Relaxed structures: Rh4NiCu

A uniaxial stress strained Rh4NiCu along [0001]. Positive strain is tensile. The atoms and the rest of the lattice relaxed, so that the only stress is the imposed one.

Rh4NiCu (P3m1), spin-polarized, relaxed in PBEsol (VASP):
{"group": "P3m1", "cell": {"a": 2.651, "c": 12.678}, "sites": [["Cu", "1a", 0, 0, 0.9127], ["Ni", "1a", 0, 0, 0.5854], ["Rh", "1a", 0, 0, 0.2522], ["Rh", "1c", "2/3", "1/3", 0.0805], ["Rh", "1c", "2/3", "1/3", 0.4241], ["Rh", "1c", "2/3", "1/3", 0.7452]]}

Rh4NiCu (P3m1), -0.8% uniaxial strain along [0001], spin-polarized, relaxed in PBEsol (VASP):
{"group": "P3m1", "cell": {"a": 2.657, "c": 12.576}, "sites": [["Cu", "1a", 0, 0, 0.9126], ["Ni", "1a", 0, 0, 0.5854], ["Rh", "1a", 0, 0, 0.2522], ["Rh", "1c", "2/3", "1/3", 0.0803], ["Rh", "1c", "2/3", "1/3", 0.4242], ["Rh", "1c", "2/3", "1/3", 0.7453]]}

Rh4NiCu (P3m1), -1.6% uniaxial strain along [0001], spin-polarized, relaxed in PBEsol (VASP):
{"group": "P3m1", "cell": {"a": 2.664, "c": 12.475}, "sites": [["Cu", "1a", 0, 0, 0.9126], ["Ni", "1a", 0, 0, 0.5854], ["Rh", "1a", 0, 0, 0.2522], ["Rh", "1c", "2/3", "1/3", 0.0801], ["Rh", "1c", "2/3", "1/3", 0.4244], ["Rh", "1c", "2/3", "1/3", 0.7454]]}

Rh4NiCu (P3m1), -2.4% uniaxial strain along [0001], spin-polarized, relaxed in PBEsol (VASP):
{"group": "P3m1", "cell": {"a": 2.67, "c": 12.373}, "sites": [["Cu", "1a", 0, 0, 0.9125], ["Ni", "1a", 0, 0, 0.5854], ["Rh", "1a", 0, 0, 0.2522], ["Rh", "1c", "2/3", "1/3", 0.0799], ["Rh", "1c", "2/3", "1/3", 0.4245], ["Rh", "1c", "2/3", "1/3", 0.7454]]}

Rh4NiCu (P3m1), -2.4% uniaxial strain along [0001], other dimensions held, spin-polarized, relaxed in PBEsol (VASP):
{"group": "P3m1", "cell": {"a": 2.651, "c": 12.373}, "sites": [["Cu", "1a", 0, 0, 0.9124], ["Ni", "1a", 0, 0, 0.5856], ["Rh", "1a", 0, 0, 0.2522], ["Rh", "1c", "2/3", "1/3", 0.0796], ["Rh", "1c", "2/3", "1/3", 0.4247], ["Rh", "1c", "2/3", "1/3", 0.7456]]}
